Trigonal In3Ga4NAs6 from first principles

This crystal was modelled from In3Ga4PAs6 (R3m; itself made from GaAs by substitution) by replacing P by N.

We optimised the atoms and lattice with plane-wave r2SCAN in VASP, keeping the symmetry. For comparison we relaxed it with PBEsol (VASP) and the machine-learned potential PET-OMat-S.

Computing times, on virtual CPUs of a shared Intel Xeon server
Method | k-points | One run
r2SCAN (VASP) | 8×8×8 | 7 min on 16 CPUs
PBEsol (VASP) | 8×8×8 | 3.5 min on 12 CPUs
PET-OMat-S | n/a | under 1 s on 1 CPU
One run is the wall time to compute the 14-atom cell from scratch, at fixed geometry with those k-points, plus any analysis of its bands, orbitals and charges, which differs between methods.

A machine-learned potential finds that this structure, once disturbed, distorts and gains at least 60 meV per atom. The density of states is a broadened average over interpolated bands, and can be 20% or more from the value at the Fermi level itself.

The crystal is trigonal (R3m). Its primitive cell in extended XYZ format, in Å:
14
Lattice="2.023 3.5039 0 -2.023 3.5039 0 0 -2.336 23.2566" pbc="T T T"
N 0 4.672 20.754
Ga 0 0 20.303
Ga 0 4.672 13.374
Ga 0 2.336 6.438
Ga 0 4.672 3.177
As 0 0 17.859
As 0 2.336 14.18
As 0 4.672 10.933
As 0 0 7.25
As 0 2.336 3.987
As 0 4.672 0.748
In 0 4.672 22.907
In 0 2.336 16.82
In 0 0 9.88

At 0 K, PET-OMat-S finds it unstable, with imaginary vibration at the zone centre (down to 30i cm⁻¹).

Property | r2SCAN | PBEsol | PET-OMat-S
Formation energy (eV/atom) | −0.217 | −0.082 | −0.103
Volume per atom (Å³) | 23.55 | 23.38 | 24.58
Density of states within 0.4 eV of E_F (states/eV per atom) | 0.08 | 0.10 | n/a

It has no band gap in r2SCAN. The tight-binding model GFN1-xTB has no result, as it failed a test of convergence.